Relaxed structures: GaAlPSb

Biaxial strain was applied to GaAlPSb in the (0001) plane. Positive strain is tensile. Indices refer to the conventional cell of the ordered crystal (R3m). The atoms and the rest of the lattice relaxed, so that the only stress is the imposed one.

GaAlPSb (R3m), -0.75% biaxial strain in the (0001) plane, relaxed in PBEsol:
{"group": "R3m", "cell": {"a": 4.068, "c": 20.269}, "sites": [["Al", "3a", 0, 0, 0.5086], ["Ga", "3a", 0, 0, 0.9932], ["P", "3a", 0, 0, 0.6251], ["Sb", "3a", 0, 0, 0.1231]]}

GaAlPSb (R3m), -1.5% biaxial strain in the (0001) plane, relaxed in PBEsol:
{"group": "R3m", "cell": {"a": 4.038, "c": 20.347}, "sites": [["Al", "3a", 0, 0, 0.5089], ["Ga", "3a", 0, 0, 0.9933], ["P", "3a", 0, 0, 0.625], ["Sb", "3a", 0, 0, 0.1227]]}

GaAlPSb (R3m), -2.25% biaxial strain in the (0001) plane, relaxed in PBEsol:
{"group": "R3m", "cell": {"a": 4.007, "c": 20.426}, "sites": [["Al", "3a", 0, 0, 0.4907], ["Ga", "3a", 0, 0, 0.0065], ["P", "3a", 0, 0, 0.3751], ["Sb", "3a", 0, 0, 0.8777]]}

GaAlPSb (R3m), -2.25% biaxial strain in the (0001) plane, other dimensions held, relaxed in PBEsol:
{"group": "R3m", "cell": {"a": 4.007, "c": 20.188}, "sites": [["Al", "3a", 0, 0, 0.4909], ["Ga", "3a", 0, 0, 0.0068], ["P", "3a", 0, 0, 0.3748], ["Sb", "3a", 0, 0, 0.8775]]}
